Relaxed structures: Ta7Mo

One point defect at a time was put into Ta7Mo: Ta-on-Mo antisite; Mo-on-Ta antisite (next to 8 Ta); C interstitial. The perfect cell has 32 atoms. Its lattice was held, and the atoms relaxed.

Ta7Mo (P-1), relaxed in r2SCAN:
{"group": "P-1", "cell": {"a": 3.272, "b": 4.654, "c": 9.716, "alpha": 103.77, "beta": 99.68, "gamma": 90.04}, "sites": [["Mo", "1e", 0.5, 0.5, 0], ["Ta", "1a", 0, 0, 0], ["Ta", "2i", 0.1202, 0.6201, 0.24], ["Ta", "2i", 0.2519, 0.2519, 0.5039], ["Ta", "2i", 0.3736, 0.8738, 0.7475]]}

A neutral Ta-on-Mo antisite in Ta7Mo (P-1), 32-atom cell, relaxed in r2SCAN:
{"group": "P-1", "cell": {"a": 8.028, "b": 8.033, "c": 9.716, "alpha": 90.06, "beta": 105.96, "gamma": 109.17}, "sites": [["Mo", "1a", 0, 0, 0], ["Mo", "2i", 0.2512, 0.7492, 0.0001], ["Ta", "1e", 0.5, 0.5, 0], ["Ta", "2i", 0.0329, 0.846, 0.7599], ["Ta", "2i", 0.0626, 0.6886, 0.5025], ["Ta", "2i", 0.0948, 0.5319, 0.2531], ["Ta", "2i", 0.1198, 0.3733, 0.9996], ["Ta", "2i", 0.1605, 0.2224, 0.7496], ["Ta", "2i", 0.1859, 0.0622, 0.4962], ["Ta", "2i", 0.2137, 0.9066, 0.2403], ["Ta", "2i", 0.28, 0.5975, 0.7556], ["Ta", "2i", 0.3137, 0.4376, 0.5023], ["Ta", "2i", 0.3477, 0.2851, 0.2487], ["Ta", "2i", 0.374, 0.1199, 0.9997], ["Ta", "2i", 0.4045, 0.9685, 0.7461], ["Ta", "2i", 0.4363, 0.8124, 0.4978], ["Ta", "2i", 0.4631, 0.6583, 0.2446]]}

A neutral Ta-on-Mo antisite in Ta7Mo (P-1), 32-atom cell, relaxed in PBEsol:
{"group": "P-1", "cell": {"a": 7.975, "b": 7.976, "c": 9.657, "alpha": 90.08, "beta": 105.97, "gamma": 109.28}, "sites": [["Mo", "1a", 0, 0, 0], ["Mo", "2i", 0.251, 0.7494, 0], ["Ta", "1e", 0.5, 0.5, 0], ["Ta", "2i", 0.0332, 0.8457, 0.7588], ["Ta", "2i", 0.0627, 0.6883, 0.5018], ["Ta", "2i", 0.0946, 0.5318, 0.2524], ["Ta", "2i", 0.12, 0.3733, 0.9997], ["Ta", "2i", 0.1596, 0.2216, 0.7497], ["Ta", "2i", 0.1861, 0.0623, 0.4966], ["Ta", "2i", 0.2145, 0.9064, 0.2411], ["Ta", "2i", 0.2804, 0.5969, 0.755], ["Ta", "2i", 0.3135, 0.4375, 0.502], ["Ta", "2i", 0.3466, 0.2843, 0.2489], ["Ta", "2i", 0.3738, 0.1202, 0.9999], ["Ta", "2i", 0.4047, 0.9685, 0.7469], ["Ta", "2i", 0.4367, 0.8125, 0.4982], ["Ta", "2i", 0.464, 0.6581, 0.245]]}

A neutral Mo-on-Ta antisite (next to 8 Ta) in Ta7Mo (P-1), 32-atom cell, relaxed in r2SCAN:
32
Lattice="6.5458 -4.6559 -0.0027 6.5428 4.6517 0.0039 -1.6345 -2.3197 9.2927" pbc="T T T"
Mo 8.184 -2.33 0.015
Ta 0 -0.001 0.004
Ta 3.294 -0.001 0.031
Ta 6.524 -0.002 0.031
Ta 9.814 -0.002 0.005
Mo 8.18 2.325 0.005
Ta 9.838 -2.366 2.238
Ta 3.3 -2.288 2.237
Ta 6.522 -2.291 2.239
Ta 6.52 2.287 2.24
Mo 4.909 0.001 2.314
Ta 8.228 0 2.349
Ta 1.587 -0.002 2.35
Ta 11.453 -0.006 2.353
Ta 1.639 -2.324 4.599
Ta 4.911 -2.35 4.644
Ta 8.179 -2.326 4.6
Ta 3.311 0.003 4.621
Ta 6.508 0.002 4.62
Ta 4.908 2.355 4.64
Ta 6.553 -4.655 4.688
Ta 9.81 -0.002 4.689
Ta 3.272 -2.322 6.949
Ta 9.815 -2.325 6.944
Ta 0.01 -2.321 6.957
Ta 6.543 -2.322 6.96
Ta 4.912 0.001 7.049
Ta 4.912 -4.647 7.075
Ta 1.642 0.002 7.053
Ta 8.171 0.005 7.053
Mo 3.271 -4.663 9.287
Mo 3.274 0.021 9.278

A neutral Mo-on-Ta antisite (next to 8 Ta) in Ta7Mo (P-1), 32-atom cell, relaxed in PBEsol:
32
Lattice="6.5047 -4.6163 0.0013 6.5038 4.6151 0.002 -1.6235 -2.307 9.2358" pbc="T T T"
Mo 8.133 -2.308 0.014
Ta 0.002 -0.001 0.004
Ta 3.271 0 0.029
Ta 6.485 0.001 0.03
Ta 9.754 0.001 0.006
Mo 8.13 2.308 0.004
Ta 3.276 -2.274 2.232
Ta 6.485 -2.276 2.234
Ta 9.776 -2.342 2.234
Ta 6.483 2.272 2.234
Ta 1.588 -0.002 2.329
Mo 4.879 0.001 2.301
Ta 8.168 0 2.33
Ta 11.383 -0.004 2.335
Ta 1.628 -2.307 4.582
Ta 4.88 -2.328 4.616
Ta 8.129 -2.308 4.581
Ta 3.286 0 4.594
Ta 6.474 0 4.595
Ta 4.879 2.331 4.61
Ta 6.513 -4.619 4.655
Ta 9.751 -0.002 4.655
Ta 0.009 -2.307 6.919
Ta 3.252 -2.307 6.914
Ta 6.505 -2.306 6.921
Ta 9.756 -2.309 6.908
Ta 4.883 -4.612 7.026
Ta 1.632 -0.002 7.003
Ta 4.883 -0.002 6.999
Ta 8.123 0.002 7.004
Mo 3.252 -4.627 9.234
Mo 3.255 0.012 9.225

A neutral C interstitial in Ta7Mo (P-1), 32-atom cell, relaxed in r2SCAN:
33
Lattice="6.5458 -4.6559 -0.0027 6.5428 4.6517 0.0039 -1.6345 -2.3197 9.2927" pbc="T T T"
Mo 4.902 -2.373 0.029
Ta 3.258 -0.027 0.006
Ta 9.833 -0.022 0.021
Ta 6.546 4.609 0.01
Mo 8.186 -2.369 0.053
Ta 6.547 2.071 2.008
Ta 3.26 -2.367 2.23
Ta 9.827 -2.369 2.244
Ta 6.553 -2.349 2.269
Ta 4.849 -0.081 2.344
Ta 8.244 -0.08 2.349
Ta 1.556 -0.066 2.405
Ta 11.531 -0.063 2.409
C 0 -1.174 3.494
Ta 1.556 -2.292 4.583
Ta 4.84 -2.268 4.622
Ta 8.252 -2.272 4.63
Ta 4.989 2.363 4.588
Ta 3.265 0.009 4.701
Ta 6.541 -0.021 4.666
Ta 9.826 0.007 4.718
Ta 6.544 -4.402 4.956
Ta -0.001 -2.313 6.982
Ta 3.252 -2.328 6.958
Ta 6.544 -2.305 6.971
Ta 9.837 -2.325 6.98
Ta 4.908 -0.001 7.032
Ta 1.673 0.005 7.145
Ta 8.178 0.006 7.059
Ta 4.87 -4.652 7.159
Mo 6.573 -0.042 9.236
Ta 4.907 -2.408 9.285
Mo 3.251 -0.032 9.257

A neutral C interstitial in Ta7Mo (P-1), 32-atom cell, relaxed in PBEsol:
33
Lattice="6.5047 -4.6163 0.0013 6.5038 4.6151 0.002 -1.6235 -2.307 9.2358" pbc="T T T"
Mo 4.871 -2.354 0.031
Ta 3.239 -0.028 0.005
Ta 9.772 -0.02 0.023
Ta 6.507 4.572 0.008
Mo 8.135 -2.348 0.055
Ta 6.507 2.049 1.995
Ta 3.242 -2.347 2.229
Ta 9.765 -2.347 2.242
Ta 6.512 -2.33 2.267
Ta 4.819 -0.081 2.323
Ta 8.194 -0.078 2.329
Ta 1.551 -0.068 2.382
Ta 11.458 -0.062 2.389
C 0.001 -1.166 3.474
Ta 1.55 -2.277 4.563
Ta 4.81 -2.253 4.607
Ta 8.201 -2.252 4.615
Ta 6.501 -0.022 4.632
Ta 4.956 2.342 4.566
Ta 3.247 0.006 4.666
Ta 9.765 0.007 4.683
Ta 6.505 -4.36 4.93
Ta -0.001 -2.299 6.942
Ta 3.236 -2.313 6.925
Ta 6.506 -2.286 6.944
Ta 9.773 -2.311 6.946
Ta 4.879 -0.003 6.979
Ta 8.132 0.005 7.004
Ta 4.839 -4.62 7.109
Ta 1.663 -0.002 7.091
Ta 4.877 -2.394 9.226
Mo 3.23 -0.036 9.199
Mo 6.539 -0.043 9.177
